Relaxed structures: SiSe2

The amount of Sn in SiSe2 was varied, by putting it in place of one Si atom in cells of 48, 30 and 12 atoms. In each cell the atoms and the lattice relaxed.

SiSe2 (Ibam), relaxed in rev-vdW-DF2 (CP2K):
{"group": "Ibam", "cell": {"a": 5.861, "b": 9.817, "c": 5.921}, "sites": [["Se", "8j", 0.2217, 0.1236, 0.5], ["Si", "4a", 0, 0, 0.25]]}

Sn substituting for Si in SiSe2 (Ibam), 6.25% Sn, relaxed in HSE06+D3 (VASP):
48
Lattice="11.8178 -0.0075 0 0 0 11.8149 5.9148 -10.4276 5.9074" pbc="T T T"
Si 0 0 1.375
Si 5.909 -0.004 1.477
Se 10.504 -1.299 2.72
Se 7.615 -4.017 2.89
Se 13.533 -4.011 3.027
Se 4.674 -1.222 2.955
Si 8.862 -5.225 4.366
Sn 0 0 4.43
Si 5.909 -0.004 4.431
Si 2.962 -5.221 4.495
Se 10.108 -4.007 5.834
Se 10.583 -9.22 5.908
Se 16.475 -9.201 5.853
Se 7.628 -6.433 5.851
Se 7.146 -1.22 5.907
Se 13.541 -6.441 5.974
Se 4.208 -4.012 5.971
Se 1.315 -1.29 6.14
Si 8.871 -5.213 7.32
Si 2.962 -5.218 7.449
Si 5.909 -0.004 7.385
Si 0 0 7.485
Se 7.228 -9.136 8.628
Se 10.118 -6.418 8.798
Se 7.631 -3.998 8.795
Se 13.059 -9.213 8.862
Se 4.2 -6.424 8.934
Se 13.536 -4.006 8.919
Se 4.669 -1.217 8.862
Se 10.56 -1.243 8.914
Si 8.87 -5.21 10.273
Si 0 0 10.337
Si 5.909 -0.004 10.338
Si 2.953 -5.207 10.403
Se 7.624 -6.428 11.742
Se 10.587 -9.215 11.815
Se 10.105 -4.002 11.758
Se 1.258 -1.234 11.761
Se 7.15 -1.215 11.815
Se 13.524 -6.423 11.878
Se 4.192 -3.994 11.881
Se 16.418 -9.145 12.047
Si 8.862 -5.222 13.227
Si 14.771 -5.217 13.357
Se 10.101 -6.437 14.703
Se 7.172 -9.192 14.822
Se 13.063 -9.218 14.769
Se 4.196 -6.429 14.826

Sn substituting for Si in SiSe2 (Ibam), 6.25% Sn, relaxed in rVV10 (our DFT code) (doubtful: it relaxed to a cell whose proportions differ from the given one's by over 8%):
48
Lattice="11.866 -0.0001 0 0 0 11.9867 5.9331 -9.6009 5.9934" pbc="T T T"
Si 0 0 1.391
Si 5.933 0 1.499
Se 10.473 -1.282 2.744
Se 7.571 -3.623 2.906
Se 4.629 -1.206 2.999
Se 13.52 -3.597 3.106
Si 8.895 -4.81 4.402
Sn 0 0 4.494
Si 5.933 0 4.496
Si 2.971 -4.81 4.588
Se 16.479 -8.37 5.936
Se 7.597 -6.001 5.916
Se 10.213 -3.597 5.884
Se 10.556 -8.401 5.994
Se 7.237 -1.206 5.992
Se 13.533 -6.015 6.088
Se 4.295 -3.623 6.084
Se 1.393 -1.282 6.245
Si 8.911 -4.787 7.4
Si 5.933 0 7.492
Si 2.978 -4.814 7.584
Si 0 0 7.598
Se 7.326 -8.319 8.737
Se 10.228 -5.978 8.899
Se 7.6 -3.586 8.895
Se 13.17 -8.395 8.992
Se 4.623 -1.2 8.991
Se 10.546 -1.231 9.046
Se 4.279 -6.004 9.1
Se 13.53 -3.6 9.067
Si 8.904 -4.791 10.396
Si 0 0 10.488
Si 5.933 0 10.489
Si 2.962 -4.791 10.581
Se 7.587 -6.004 11.877
Se 10.202 -3.6 11.91
Se 1.32 -1.231 11.929
Se 10.562 -8.395 11.986
Se 7.243 -1.2 11.987
Se 13.504 -5.978 12.078
Se 4.266 -3.586 12.081
Se 16.406 -8.319 12.238
Si 8.888 -4.814 13.393
Si 14.821 -4.787 13.577
Se 10.199 -6.014 14.889
Se 7.253 -8.37 15.04
Se 13.176 -8.401 14.984
Se 4.269 -6.001 15.06

Sn substituting for Si in SiSe2 (Ibam), 6.25% Sn, relaxed in r2SCAN+D3(BJ) (our DFT code) (doubtful: it relaxed to a cell whose proportions differ from the given one's by over 8%):
48
Lattice="11.9151 -0.0023 0 0 0 11.792 5.9594 -9.6855 5.896" pbc="T T T"
Si 0 0 1.371
Si 5.958 -0.001 1.474
Se 10.56 -1.267 2.711
Se 7.644 -3.674 2.868
Se 4.687 -1.198 2.95
Se 13.618 -3.65 3.038
Si 8.933 -4.848 4.343
Sn 0 0 4.421
Si 5.958 -0.001 4.423
Si 2.985 -4.847 4.501
Se 16.586 -8.469 5.841
Se 7.664 -6.03 5.827
Se 10.215 -3.649 5.806
Se 10.638 -8.5 5.896
Se 7.231 -1.194 5.895
Se 13.623 -6.042 5.973
Se 4.274 -3.672 5.976
Se 1.358 -1.261 6.132
Si 8.944 -4.833 7.292
Si 2.986 -4.853 7.448
Si 5.958 -0.001 7.371
Si 0 0 7.472
Se 7.314 -8.421 8.607
Se 13.187 -8.49 8.846
Se 10.231 -6.014 8.764
Se 7.665 -3.647 8.767
Se 4.679 -1.189 8.845
Se 4.257 -6.037 8.934
Se 13.621 -3.659 8.913
Se 10.628 -1.222 8.898
Si 8.942 -4.84 10.239
Si 0 0 10.318
Si 5.958 -0.001 10.319
Si 14.89 -4.841 10.397
Se 7.66 -6.039 11.702
Se 10.211 -3.658 11.723
Se 1.288 -1.218 11.737
Se 10.644 -8.494 11.791
Se 7.237 -1.188 11.792
Se 13.601 -6.016 11.872
Se 4.251 -3.646 11.869
Se 16.516 -8.427 12.028
Si 8.93 -4.855 13.188
Si 2.973 -4.832 13.345
Se 13.195 -8.499 14.741
Se 10.209 -6.041 14.663
Se 7.246 -8.466 14.794
Se 4.254 -6.029 14.809

Sn substituting for Si in SiSe2 (Ibam), 6.25% Sn, relaxed in rev-vdW-DF2 (CP2K):
48
Lattice="11.7022 0.0022 0 0 0 11.9614 5.8488 -9.8517 5.9807" pbc="T T T"
Si 0 0 1.385
Si 5.851 0.001 1.494
Se 10.329 -1.29 2.736
Se 7.464 -3.738 2.855
Se 4.561 -1.213 2.991
Se 13.328 -3.718 3.146
Si 8.77 -4.936 4.348
Sn 0 0 4.486
Si 5.851 0.001 4.484
Si 14.632 -4.935 4.624
Se 10.075 -3.719 5.827
Se 16.243 -8.614 5.922
Se 7.484 -6.134 5.858
Se 10.406 -8.642 5.979
Se 7.139 -1.213 5.977
Se 13.341 -6.145 6.123
Se 4.237 -3.74 6.117
Se 1.372 -1.293 6.236
Si 8.785 -4.915 7.338
Si 5.851 0.001 7.474
Si 2.934 -4.936 7.614
Si 0 0 7.587
Se 7.222 -8.559 8.716
Se 10.087 -6.112 8.836
Se 7.491 -3.703 8.83
Se 12.99 -8.637 8.972
Se 4.555 -1.206 8.97
Se 10.394 -1.234 9.03
Se 4.223 -6.131 9.126
Se 13.336 -3.714 9.095
Si 8.781 -4.913 10.329
Si 0 0 10.467
Si 5.851 0.001 10.465
Si 2.919 -4.914 10.605
Se 7.476 -6.13 11.808
Se 10.067 -3.715 11.838
Se 1.308 -1.236 11.903
Se 10.412 -8.636 11.958
Se 7.145 -1.207 11.96
Se 13.314 -6.11 12.097
Se 4.21 -3.705 12.103
Se 16.179 -8.557 12.217
Si 8.766 -4.935 13.319
Si 14.617 -4.913 13.595
Se 10.06 -6.146 14.811
Se 7.157 -8.616 15.011
Se 12.996 -8.643 14.951
Se 4.215 -6.136 15.076

Sn substituting for Si in SiSe2 (Ibam), 10% Sn, relaxed in HSE06+D3 (VASP):
30
Lattice="-0.0043 10.4998 -0.0065 8.8328 -5.2519 -2.9192 -3.0013 5.2572 -8.9376" pbc="T T T"
Si 5.833 -0.005 -10.536
Si 2.889 5.245 -10.266
Se 4.539 9.226 -9.144
Se -1.772 14.522 -9.1
Se -1.3 9.303 -8.946
Se 1.179 11.748 -8.944
Se 4.138 4.03 -8.799
Se 1.646 6.462 -8.797
Si -0.051 10.515 -7.481
Sn 5.856 0.003 -7.398
Si 2.899 5.252 -7.334
Se -1.693 6.526 -6.245
Se 7.572 4.025 -6.005
Se 1.204 9.289 -6.031
Se -1.279 11.728 -5.998
Se 1.673 4.035 -5.854
Se 4.154 6.477 -5.883
Se 7.169 -1.277 -5.659
Se 4.573 1.272 -5.63
Si -0.023 10.502 -4.549
Si 2.927 5.261 -4.403
Si 5.88 -0.01 -4.26
Se 7.589 -4.04 -3.064
Se 1.234 1.21 -3.078
Se 4.176 4.048 -2.939
Se 1.696 6.491 -2.938
Se 4.648 -1.236 -2.785
Se 7.126 1.211 -2.793
Si -0.013 10.491 -1.618
Si 2.938 5.271 -1.473

Sn substituting for Si in SiSe2 (Ibam), 10% Sn, relaxed in rVV10 (our DFT code) (doubtful: it relaxed to a cell whose proportions differ from the given one's by over 8%):
30
Lattice="0 9.6453 0.0003 8.858 -4.8227 -2.9966 -2.976 4.8224 -9.0609" pbc="T T T"
Si 5.871 -0.016 -10.723
Si 2.94 4.805 -10.42
Se 4.499 8.387 -9.305
Se -1.687 13.233 -9.224
Se -1.336 8.453 -9.086
Se 1.275 10.88 -9.065
Se 4.25 3.609 -8.919
Se 1.617 6.012 -8.939
Si -0.029 9.655 -7.59
Sn 5.893 0.021 -7.53
Si 2.936 4.824 -7.446
Se -1.598 6.084 -6.358
Se 7.536 3.606 -6.141
Se 1.291 8.442 -6.116
Se -1.326 10.863 -6.091
Se 4.253 6.042 -5.973
Se 1.637 3.619 -5.948
Se 7.29 -1.253 -5.754
Se 4.522 1.259 -5.707
Si -0.009 9.646 -4.618
Si 2.957 4.833 -4.474
Si 5.913 -0.014 -4.338
Se 7.538 -3.632 -3.159
Se 1.308 1.19 -3.126
Se 4.263 3.631 -2.979
Se 1.652 6.057 -3
Se 4.616 -1.235 -2.84
Se 7.221 1.195 -2.841
Si -0.012 9.627 -1.644
Si 2.951 4.849 -1.502

Sn substituting for Si in SiSe2 (Ibam), 10% Sn, relaxed in r2SCAN+D3(BJ) (our DFT code) (doubtful: it relaxed to a cell whose proportions differ from the given one's by over 8%):
30
Lattice="-0.0004 9.7367 0 8.8928 -4.8687 -2.9321 -3.0034 4.8685 -8.9125" pbc="T T T"
Si 5.883 -0.018 -10.523
Si 2.934 4.851 -10.251
Se 4.544 8.493 -9.123
Se -1.746 13.378 -9.063
Se -1.321 8.567 -8.932
Se 1.228 10.965 -8.908
Se 4.22 3.668 -8.78
Se 1.644 6.042 -8.791
Si -0.044 9.75 -7.458
Sn 5.907 0.012 -7.394
Si 2.938 4.869 -7.325
Se -1.654 6.106 -6.236
Se 7.595 3.665 -6.009
Se 1.244 8.544 -6.01
Se -1.306 10.944 -5.977
Se 4.226 6.077 -5.879
Se 1.678 3.676 -5.846
Se 7.272 -1.24 -5.664
Se 4.573 1.236 -5.62
Si -0.017 9.736 -4.531
Si 2.965 4.882 -4.398
Si 5.931 -0.017 -4.265
Se 7.61 -3.686 -3.075
Se 1.276 1.173 -3.065
Se 4.242 3.699 -2.924
Se 1.693 6.097 -2.948
Se 4.669 -1.228 -2.793
Se 7.205 1.186 -2.801
Si -0.013 9.718 -1.605
Si 2.962 4.905 -1.472

Sn substituting for Si in SiSe2 (Ibam), 10% Sn, relaxed in rev-vdW-DF2 (CP2K):
30
Lattice="0.0002 9.8893 0.0024 8.7805 -4.9454 -3.1003 -2.8266 4.9427 -9.0037" pbc="T T T"
Si 5.921 -0.016 -10.781
Si 3.033 4.929 -10.427
Se 4.553 8.627 -9.371
Se -1.554 13.593 -9.156
Se -1.209 8.679 -9.076
Se 1.71 6.147 -8.964
Se 1.372 11.123 -9.034
Se 4.307 3.723 -8.914
Sn 5.91 0.03 -7.587
Si 0.067 9.894 -7.574
Si 2.989 4.943 -7.46
Se 7.511 3.721 -6.257
Se -1.508 6.223 -6.303
Se 1.354 8.675 -6.087
Se -1.238 11.108 -6.099
Se 1.683 3.731 -5.983
Se 4.275 6.164 -5.973
Se 7.268 -1.258 -5.798
Se 4.542 1.277 -5.773
Si 0.048 9.888 -4.611
Si 2.971 4.95 -4.497
Si 5.896 -0.013 -4.393
Se 7.467 -3.75 -3.285
Se 1.326 1.203 -3.11
Se 4.246 3.736 -2.994
Se 1.665 6.18 -3.038
Se 4.593 -1.24 -2.915
Se 7.176 1.199 -2.886
Si 0.004 9.874 -1.644
Si 2.932 4.959 -1.534

Sn substituting for Si in SiSe2 (Ibam), 25% Sn, relaxed in HSE06+D3 (VASP):
{"group": "P222", "cell": {"a": 5.94, "b": 6.061, "c": 10.463}, "sites": [["Se", "4u", 0.2215, 0.2794, 0.1243], ["Se", "4u", 0.2923, 0.2499, 0.6141], ["Si", "1c", 0, 0.5, 0], ["Si", "1f", 0.5, 0, 0.5], ["Si", "1h", 0.5, 0.5, 0.5], ["Sn", "1a", 0, 0, 0]]}

Sn substituting for Si in SiSe2 (Ibam), 25% Sn, relaxed in rVV10 (our DFT code) (doubtful: it relaxed to a cell whose proportions differ from the given one's by over 8%):
{"group": "P222", "cell": {"a": 5.983, "b": 6.155, "c": 9.565}, "sites": [["Se", "4u", 0.233, 0.2813, 0.1354], ["Se", "4u", 0.281, 0.2498, 0.6228], ["Si", "1c", 0, 0.5, 0], ["Si", "1f", 0.5, 0, 0.5], ["Si", "1h", 0.5, 0.5, 0.5], ["Sn", "1a", 0, 0, 0]]}

Sn substituting for Si in SiSe2 (Ibam), 25% Sn, relaxed in r2SCAN+D3(BJ) (our DFT code) (doubtful: it relaxed to a cell whose proportions differ from the given one's by over 8%):
{"group": "P222", "cell": {"a": 6.049, "b": 6.056, "c": 9.594}, "sites": [["Se", "4u", 0.2248, 0.2798, 0.1326], ["Se", "4u", 0.2883, 0.2499, 0.6206], ["Si", "1c", 0, 0.5, 0], ["Si", "1f", 0.5, 0, 0.5], ["Si", "1h", 0.5, 0.5, 0.5], ["Sn", "1a", 0, 0, 0]]}

Sn substituting for Si in SiSe2 (Ibam), 25% Sn, relaxed in rev-vdW-DF2 (CP2K) (doubtful: it relaxed to a cell whose proportions differ from the given one's by over 8%):
{"group": "P222", "cell": {"a": 5.913, "b": 6.149, "c": 9.799}, "sites": [["Se", "4u", 0.2331, 0.2814, 0.1325], ["Se", "4u", 0.2806, 0.2498, 0.6203], ["Si", "1c", 0, 0.5, 0], ["Si", "1f", 0.5, 0, 0.5], ["Si", "1h", 0.5, 0.5, 0.5], ["Sn", "1a", 0, 0, 0]]}
